Relaxed structures: Pt3In

In Pt3In, one In atom in 8 was replaced by Ge, Sn or Pb. All runs used one cell of 32 atoms, in which the atoms and the lattice relaxed.

Pt3In (C2/m), relaxed in HSE06:
{"group": "C2/m", "cell": {"a": 5.821, "b": 5.818, "c": 8.178, "beta": 110.82}, "sites": [["In", "4i", 0.1251, 0.5, 0.2498], ["Pt", "4e", 0.25, 0.25, 0], ["Pt", "4h", 0, 0.25, 0.5], ["Pt", "4i", 0.1248, 0, 0.2493]]}

Ge substituting for In in Pt3In (C2/m), 1 in 8, relaxed in r2SCAN:
32
Lattice="-8.2217 -0.0004 0.005 0.0004 8.2217 0.005 -2.0505 2.0505 -7.6477" pbc="T T T"
Pt -10.253 4.11 -7.601
Pt -6.181 4.103 -7.603
Pt -4.103 6.181 -7.603
Pt -4.11 10.253 -7.601
Pt -2.026 2.026 -5.767
Pt -6.186 2.018 -5.73
In -8.196 4.128 -5.735
In -4.13 4.13 -5.711
Pt -6.187 6.187 -5.725
Pt -2.018 6.186 -5.73
In -8.199 8.199 -5.716
In -4.128 8.196 -5.735
Pt -4.123 2.053 -3.864
Pt -2.053 4.123 -3.864
Pt -8.207 2.061 -3.845
Pt -2.061 8.207 -3.845
Pt -6.164 4.162 -3.723
Pt -8.171 6.162 -3.725
Pt -4.162 6.164 -3.723
Pt -6.162 8.171 -3.725
In -6.164 2.055 -1.908
In -2.054 2.054 -1.91
Pt -8.291 4.049 -1.903
Pt -4.033 4.033 -1.91
Ge -6.158 6.158 -1.896
In -2.055 6.164 -1.908
Pt -8.283 8.283 -1.897
Pt -4.049 8.291 -1.903
Pt -6.164 4.173 -0.108
Pt -8.163 6.164 -0.085
Pt -4.173 6.164 -0.108
Pt -6.164 8.163 -0.085

Ge substituting for In in Pt3In (C2/m), 1 in 8, relaxed in PBEsol:
32
Lattice="-8.1345 -0.0001 0.0046 0.0001 8.1345 0.0046 -2.0292 2.0292 -7.681" pbc="T T T"
Pt -10.15 4.067 -7.645
Pt -6.111 4.062 -7.649
Pt -4.062 6.111 -7.649
Pt -4.067 10.15 -7.645
Pt -6.117 2.003 -5.75
Pt -2.01 2.01 -5.78
In -8.115 4.08 -5.766
Pt -2.003 6.117 -5.75
In -4.08 8.115 -5.766
In -4.081 4.081 -5.744
Pt -6.119 6.119 -5.747
In -8.117 8.117 -5.743
Pt -8.123 2.038 -3.852
Pt -4.076 2.029 -3.87
Pt -2.029 4.076 -3.87
Pt -2.038 8.123 -3.852
Pt -6.1 4.108 -3.766
Pt -8.09 6.097 -3.755
Pt -4.108 6.1 -3.766
Pt -6.097 8.09 -3.755
In -6.098 2.035 -1.913
In -2.033 2.033 -1.914
Pt -8.183 4.024 -1.916
Pt -4.014 4.014 -1.926
Ge -6.09 6.09 -1.907
In -2.035 6.098 -1.913
Pt -8.178 8.178 -1.91
Pt -4.024 8.183 -1.916
Pt -6.1 4.12 -0.085
Pt -8.086 6.1 -0.067
Pt -4.12 6.1 -0.085
Pt -6.1 8.086 -0.067

Ge substituting for In in Pt3In (C2/m), 1 in 8, relaxed in HSE06:
32
Lattice="-8.2705 0.0004 0.0023 -0.0004 8.2705 0.0023 -2.0653 2.0653 -7.5207" pbc="T T T"
Pt -10.315 4.138 -7.475
Pt -6.222 4.13 -7.481
Pt -4.13 6.222 -7.481
Pt -4.138 10.315 -7.475
Pt -2.037 2.037 -5.682
Pt -6.227 2.036 -5.639
In -8.246 4.158 -5.639
In -4.158 4.158 -5.612
Pt -6.223 6.223 -5.635
Pt -2.036 6.227 -5.639
In -8.246 8.246 -5.625
In -4.158 8.246 -5.639
Pt -8.264 2.073 -3.789
Pt -4.144 2.065 -3.804
Pt -2.065 4.144 -3.804
Pt -2.073 8.264 -3.789
Pt -6.202 4.193 -3.651
Pt -8.218 6.202 -3.659
Pt -4.193 6.202 -3.651
Pt -6.202 8.218 -3.659
In -6.202 2.067 -1.884
In -2.069 2.069 -1.88
Pt -8.341 4.07 -1.873
Pt -4.059 4.059 -1.876
Ge -6.2 6.2 -1.862
In -2.067 6.202 -1.884
Pt -8.339 8.339 -1.868
Pt -4.07 8.341 -1.873
Pt -6.201 4.201 -0.113
Pt -8.204 6.2 -0.101
Pt -4.201 6.201 -0.113
Pt -6.2 8.204 -0.101

Sn substituting for In in Pt3In (C2/m), 1 in 8, relaxed in r2SCAN:
32
Lattice="-8.1773 -0.0014 0.0024 0.0014 8.1773 0.0024 -2.0417 2.0417 -7.7856" pbc="T T T"
Pt -10.214 4.086 -7.772
Pt -6.135 4.085 -7.777
Pt -4.085 6.135 -7.777
Pt -4.086 10.214 -7.772
Pt -6.137 2.036 -5.833
Pt -2.037 2.037 -5.839
In -8.172 4.088 -5.841
In -4.089 4.089 -5.841
Pt -6.136 6.136 -5.837
Pt -2.036 6.137 -5.833
In -8.171 8.171 -5.828
In -4.088 8.172 -5.841
Pt -8.177 2.043 -3.892
Pt -4.088 2.043 -3.898
Pt -6.129 4.088 -3.883
Pt -2.043 4.088 -3.898
Pt -8.174 6.128 -3.876
Pt -4.088 6.129 -3.883
Pt -6.128 8.174 -3.876
Pt -2.043 8.177 -3.892
Pt -4.074 4.074 -1.952
In -6.132 2.044 -1.938
In -2.044 2.044 -1.935
Pt -8.189 4.074 -1.948
Sn -6.13 6.13 -1.947
In -2.044 6.132 -1.938
Pt -8.189 8.189 -1.944
Pt -4.074 8.189 -1.948
Pt -6.132 4.1 -0.016
Pt -8.164 6.131 -0.011
Pt -4.1 6.132 -0.016
Pt -6.131 8.164 -0.011

Sn substituting for In in Pt3In (C2/m), 1 in 8, relaxed in PBEsol:
32
Lattice="-8.1217 -0.0011 0.0023 0.0011 8.1217 0.0023 -2.0279 2.0279 -7.7656" pbc="T T T"
Pt -10.146 4.058 -7.754
Pt -6.092 4.058 -7.758
Pt -4.058 6.092 -7.758
Pt -4.058 10.146 -7.754
Pt -6.094 2.023 -5.817
Pt -2.024 2.024 -5.821
In -8.117 4.061 -5.828
In -4.061 4.061 -5.828
Pt -6.093 6.093 -5.818
Pt -2.023 6.094 -5.817
In -8.117 8.117 -5.816
In -4.061 8.117 -5.828
Pt -8.121 2.03 -3.881
Pt -4.06 2.029 -3.887
Pt -6.089 4.059 -3.875
Pt -2.029 4.06 -3.887
Pt -8.12 6.087 -3.868
Pt -4.059 6.089 -3.875
Pt -6.087 8.12 -3.868
Pt -2.03 8.121 -3.881
In -6.09 2.03 -1.931
In -2.03 2.03 -1.929
Pt -8.131 4.048 -1.945
Pt -4.049 4.049 -1.95
Sn -6.088 6.088 -1.941
In -2.03 6.09 -1.931
Pt -8.131 8.131 -1.942
Pt -4.048 8.131 -1.945
Pt -6.09 4.07 -0.012
Pt -8.111 6.09 -0.008
Pt -4.07 6.09 -0.012
Pt -6.09 8.111 -0.008

Sn substituting for In in Pt3In (C2/m), 1 in 8, relaxed in HSE06:
32
Lattice="-8.2448 -0.001 0.0001 0.001 8.2448 0.0001 -2.0608 2.0608 -7.6253" pbc="T T T"
Pt -10.299 4.123 -7.613
Pt -6.19 4.121 -7.615
Pt -4.121 6.19 -7.615
Pt -4.123 10.299 -7.613
Pt -6.19 2.053 -5.718
Pt -2.053 2.053 -5.727
In -8.24 4.124 -5.719
In -4.125 4.125 -5.718
Pt -6.189 6.189 -5.723
Pt -2.053 6.19 -5.718
In -8.239 8.239 -5.708
In -4.124 8.24 -5.719
Pt -8.246 2.061 -3.816
Pt -4.123 2.061 -3.822
Pt -6.181 4.128 -3.799
Pt -2.061 4.123 -3.822
Pt -8.239 6.181 -3.793
Pt -4.128 6.181 -3.799
Pt -6.181 8.239 -3.793
Pt -2.061 8.246 -3.816
In -6.183 2.062 -1.905
In -2.063 2.063 -1.899
Pt -8.261 4.105 -1.907
Pt -4.104 4.104 -1.909
Sn -6.182 6.182 -1.911
In -2.062 6.183 -1.905
Pt -8.262 8.262 -1.904
Pt -4.105 8.261 -1.907
Pt -6.182 4.138 -0.024
Pt -8.228 6.182 -0.022
Pt -4.138 6.182 -0.024
Pt -6.182 8.228 -0.022

Pb substituting for In in Pt3In (C2/m), 1 in 8, relaxed in r2SCAN:
32
Lattice="-8.1975 -0.0011 0.0022 0.0011 8.1975 0.0022 -2.047 2.047 -7.7973" pbc="T T T"
Pt -4.098 2.048 -7.781
Pt -8.195 2.065 -7.792
Pt -6.144 4.096 -7.78
Pt -2.048 4.098 -7.781
Pt -8.194 6.126 -7.791
Pt -4.096 6.144 -7.78
Pt -6.126 8.194 -7.791
Pt -2.065 8.195 -7.792
Pt -2.044 2.044 -5.851
In -8.191 8.191 -5.854
Pt -6.15 2.043 -5.849
In -8.192 4.1 -5.842
In -4.1 4.1 -5.849
Pt -6.149 6.149 -5.832
Pt -2.043 6.15 -5.849
In -4.1 8.192 -5.842
Pt -8.204 2.045 -3.909
Pt -4.091 2.049 -3.912
Pt -6.144 4.068 -3.904
Pt -2.049 4.091 -3.912
Pt -8.225 6.147 -3.9
Pt -4.068 6.144 -3.904
Pt -6.147 8.225 -3.9
Pt -2.045 8.204 -3.909
Pt -8.233 4.061 -1.952
Pt -4.06 4.06 -1.951
Pb -6.145 6.145 -1.955
Pt -4.061 8.233 -1.952
In -6.147 2.049 -1.941
In -2.05 2.05 -1.939
In -2.049 6.147 -1.941
Pt -8.233 8.233 -1.947

Pb substituting for In in Pt3In (C2/m), 1 in 8, relaxed in PBEsol:
32
Lattice="-8.1407 -0.001 0.0022 0.001 8.1407 0.0022 -2.0328 2.0328 -7.7751" pbc="T T T"
Pt -8.138 2.049 -7.769
Pt -4.069 2.034 -7.761
Pt -6.101 4.068 -7.76
Pt -2.034 4.069 -7.761
Pt -8.137 6.086 -7.768
Pt -4.068 6.101 -7.76
Pt -6.086 8.137 -7.768
Pt -2.049 8.138 -7.769
Pt -6.107 2.03 -5.83
Pt -2.031 2.031 -5.831
In -8.135 4.071 -5.828
In -4.071 4.071 -5.834
Pt -6.106 6.106 -5.813
Pt -2.03 6.107 -5.83
In -8.135 8.135 -5.839
In -4.071 8.135 -5.828
Pt -8.146 2.031 -3.897
Pt -4.063 2.034 -3.899
Pt -6.102 4.042 -3.893
Pt -2.034 4.063 -3.899
Pt -8.165 6.105 -3.888
Pt -4.042 6.102 -3.893
Pt -2.031 8.146 -3.897
Pt -6.105 8.165 -3.888
In -6.104 2.035 -1.933
In -2.035 2.035 -1.932
Pt -8.173 4.036 -1.949
Pt -4.036 4.036 -1.949
Pb -6.103 6.103 -1.947
In -2.035 6.104 -1.933
Pt -8.172 8.172 -1.945
Pt -4.036 8.173 -1.949

Pb substituting for In in Pt3In (C2/m), 1 in 8, relaxed in HSE06:
32
Lattice="-8.261 -0.0011 0 0.0011 8.261 0 -2.0649 2.0649 -7.6394" pbc="T T T"
Pt -4.132 2.065 -7.625
Pt -6.195 4.129 -7.624
Pt -2.065 4.132 -7.625
Pt -4.129 6.195 -7.624
Pt -6.2 2.059 -5.734
Pt -2.06 2.06 -5.738
In -8.257 4.132 -5.724
In -4.132 4.132 -5.729
Pt -6.199 6.199 -5.724
Pt -2.059 6.2 -5.734
In -8.256 8.256 -5.732
In -4.132 8.257 -5.724
Pt -8.267 2.062 -3.83
Pt -4.125 2.065 -3.834
Pt -6.193 4.106 -3.823
Pt -2.065 4.125 -3.834
Pt -8.284 6.195 -3.82
Pt -4.106 6.193 -3.823
Pt -6.195 8.284 -3.82
Pt -2.062 8.267 -3.83
In -6.195 2.066 -1.906
In -2.067 2.067 -1.904
Pt -8.292 4.098 -1.911
Pt -4.098 4.098 -1.909
Pb -6.194 6.194 -1.921
In -2.066 6.195 -1.906
Pt -8.293 8.293 -1.907
Pt -4.098 8.292 -1.911
Pt -6.195 0.012 -0.001
Pt -6.195 4.117 -0.001
Pt -4.117 6.195 -0.001
Pt -0.012 6.195 -0.001
